Ta2NbSe12I (P-421c)

This crystal was built from Nb3Se12I (P4/mnc) by replacing 66.7% of the Nb by Ta in an ordered pattern.

How was it computed?
PBEsol: plane-wave DFT (our DFT code), gave the structure
G0W0@r2SCAN: many-body GW (VASP), at the PBEsol geometry
PET-OMat-S: machine-learned potential, relaxed for itself

Computing times, on virtual CPUs of a shared AMD EPYC server
Method | k-points | One run
PBEsol (our DFT code) | 3×3×1 | 75 s on 8 CPUs
MVS (VASP) | 3×3×1 | not given
r2SCAN (our DFT code) | 3×3×1 | 25 s on 16 CPUs
HSE06 (VASP) | 1×1×1 | not given
HISS (our DFT code) | 2×2×1 | 74 s on 16 CPUs
G0W0@r2SCAN (VASP) | 1×1×1 | not given
PET-OMat-S | n/a | under 1 s on 1 CPU
One run is the wall time to compute the 64-atom cell from scratch, at fixed geometry with those k-points, plus any analysis of its bands, orbitals and charges, which differs between methods. Semilocal runs correct the energies, forces and stresses of HISS (our DFT code) for a coarse k-mesh, and a single run's time leaves them out.

The G0W0@r2SCAN gap is rough, as its basis and k-mesh aren't fully converged. Spin-orbit coupling is left out of the properties listed below, though the crystal holds I. The formation energy's elemental references include the I2 molecule.

Where are the atoms?
Tetragonal, P-421c (No. 114), with a = 9.386 Å, c = 19.056 Å
Se 8e (0.287, 0.050, 0.3266), 8e (0.448, 0.218, 0.1688), 8e (0.112, 0.700, 0.0010), 8e (0.189, 0.372, 0.3404), 8e (0.122, 0.311, 0.1620), 8e (0.226, 0.475, 0.0012)
Ta 4d (1/2, 0, 0.2445), 4d (0, 1/2, 0.0796)
Nb 4d (1/2, 0, 0.0802)
I 4c (0, 0, 0.1261)

What is known of its stability?
At 0 K, PBEsol finds no imaginary vibration at the zone centre, though r2SCAN in our DFT code finds a vibration that is very soft or unstable. Its PBEsol energy of mixing from Nb3Se12I and Ta3Se12I in the P4/mnc structure is −5 meV/atom.

What does the calculation predict?
Method | Band gap (eV) | Formation energy (eV/atom) | Volume per atom (Å³) | Bulk modulus (GPa)
PBEsol | 0.41 | −0.575 | 26.23 | 23
G0W0@r2SCAN | 0.78 | n/a | n/a | n/a
PET-OMat-S | n/a | −0.557 | 29.35 | n/a

In PBEsol the gap is nearly direct; the valence edge is mainly Se p, Nb d and Ta d; the conduction edge is mainly Ta d and Se p. The hybrid HISS in our DFT code disagrees on the band gap, giving 1.07 eV.